Crystal record: Sr3B2V3O12 (P-62m)

The starting structure is that of Ba3B2Ti3O12 (P-62m), with Ti replaced by V, and Ba replaced by Sr.

VASP relaxed the atoms and the lattice in PBE+U, with PBE PAW potentials (B, O, V_pv, Sr_sv), a 520 eV cutoff, Gaussian smearing of 0.05 eV, U = 3.25 eV on V d and 3×3×6 k-points along the computed cell's own vectors. r2SCAN was run once at that geometry, with no U, from the same starting spins. The spins are collinear and spin–orbit coupling is left out, so no moment has an orbital part. An atom's moment is the part within a sphere round it, so the atoms' moments needn't add up to the cell's. In a test, such moments on V to Ni lay typically 0.2 to 0.4 μB from measured ordered moments. In a test, a search of spin orders like the one below ended with antiparallel spins for three in four known antiferromagnets, and with parallel ones for seven in eight ferromagnets.

Computing times, on virtual CPUs of a shared server
Method | k-points | Work | Runs | Total CPU time
PBE+U (VASP) | 3×3×6 | 1 cell of 20 atoms, relaxed | 3 | 97 min
r2SCAN (VASP) | 3×3×6 | 1 cell of 20 atoms, fixed geometry | 1 | 24 min
A total includes any relaxation, mostly from another method's geometry, and further runs for band edges, spin states, other properties or references, whose cells and meshes can differ.

A machine-learned potential finds that the relaxed structure, once disturbed, distorts and gains about 15 meV per atom or more. The PBE+U formation energy is against the pure elements, each relaxed by the same method but with no U on V. It includes the fitted corrections of Wang et al. (2021) that the Materials Project uses: −0.687 eV for each O and −1.700 eV for each V. In a test on known compounds, such values lay typically 0.05 eV per atom from measured enthalpies, and over 0.18 in one case of ten. It doesn't show whether the crystal is stable against other compounds.

Property | Method and value
Net spin moment of the 20-atom cell | PBE+U gives 3.00 μB, r2SCAN gives 2.99 μB
Formation energy | PBE+U gives −2.894 eV/atom
Volume | PBE+U gives 12.31 Å³ per atom

In PBE+U the state given has parallel spins, and a gap at the computed k-points. Its spins started with sizes of 3 μB on V. The crystal was first relaxed from a start with parallel spins, and one other pattern of signs was then tried at that geometry. The first state is the one given. The other had antiparallel spins that don't cancel, with a net moment of 1.00 μB for this cell, and lay 11 meV per atom of V above it. An order that wasn't tried may lie lower. The relaxation kept the symmetry of the atoms and their starting spins. Any distortions of under 0.02 Å were then averaged out.

The crystal is hexagonal, P-62m (No. 189), with a = 8.749 Å, c = 3.713 Å. These and the sites are of the conventional cell, and the computed one has 20 atoms.

Element | Site | Position | Spin moment in PBE+U (μB) | Spin moment in r2SCAN (μB)
B | 2c | 1/3, 2/3, 0 | 0.00 | 0.01
O | 6j | 0.1687, 0.5186, 0 | 0.00 | 0.00
O | 3g | 0, 0.2602, 1/2 | −0.07 | −0.10
O | 3f | 0, 0.7999, 0 | −0.01 | −0.06
V | 3f | 0, 0.2379, 0 | 1.05 | 1.10
Sr | 3g | 0, 0.5930, 1/2 | 0.00 | 0.00